Computed properties of Ba3Hf2MnO9 (P-3m1)

The starting structure is a calculated one from the Alexandria database (agm004674100).

How was it computed?
PBEsol: plane-wave DFT (VASP), gave the structure
HSE06: hybrid DFT (VASP), at the PBEsol geometry
LDA+U: local-orbital DFT (SIESTA; U = 4.5 eV on Mn 3d, U = 3.5 eV on Ti 3d), at the PBEsol geometry

Computing times, on virtual CPUs of a shared Intel Xeon server
Method | k-points | One run
PBEsol (VASP) | 5×5×3 | not given
LDA+U (SIESTA) | 5×5×3 | 2.3 min on 4 CPUs
r2SCAN (Quantum ESPRESSO) | 5×5×3 | not given
rMS-RPBEl (VASP) | 5×5×3 | not given
HSE06 (VASP) | 3×3×2 | not given
DD-r2SCANH (VASP) | 3×3×2 | not given
PBEsol+DMFT (w2dynamics) | 8×8×6 | not given
One run is the wall time to compute the 15-atom cell from scratch, at fixed geometry with those k-points, plus any analysis of its bands, orbitals and charges, which differs between methods. One run of DD-r2SCANH (VASP) leaves out the run for its permittivity. DMFT's k-points and times are for primitive cells, which can have fewer atoms, and one run covers its bands and all the iterations of its loop.

The formation energy's elemental references include antiferromagnetic fcc Mn. The spins were started parallel, and another order may lie lower.

Where are the atoms?
The crystal is trigonal (P-3m1). Its primitive cell in POSCAR format:
Ba3Hf2MnO9
1.0
5.7185 0 0
-2.8593 4.9524 0
0 0 7.0101
O Mn Ba Hf
9 1 3 2
Direct
0.5 0 0
0 0.5 0
0.5 0.5 0
0.1595 0.8405 0.6579
0.8405 0.1595 0.3421
0.1595 0.3191 0.6579
0.8405 0.6809 0.3421
0.6809 0.8405 0.6579
0.3191 0.1595 0.3421
0 0 0.5
0 0 0
0.3333 0.6667 0.3366
0.6667 0.3333 0.6634
0.3333 0.6667 0.8246
0.6667 0.3333 0.1754

What does the calculation predict?
Property | PBEsol | HSE06 | LDA+U
Band gap (eV) | 1.61 | 3.61 | 1.99
Formation energy (eV/atom) | −3.134 | n/a | n/a
Spin moment per atom (μB) | 0.20 | 0.20 | 0.20
Volume per atom (Å³) | 13.24 | n/a | n/a

In PBEsol the valence edge is mainly Mn d and O p; the conduction edge is mainly Mn d. Dynamical mean-field theory (PBEsol+DMFT in w2dynamics; U = 6.8 eV and J = 0.76 eV on Mn d; a static U of 8 eV on O p) describes the paramagnet at 600 K. Such results depend on U and J, and a gap is typically 0.6 eV off. The paramagnet is an insulator, whose states are 57% Mn d just below the gap and 81% just above. It has a gap of about 2.8 eV and unscreened d moments of up to 3.0 μB.

What is known of its stability?
At 0 K, the machine-learned potential PET-OMat-S finds no imaginary vibration in a supercell of 60 atoms.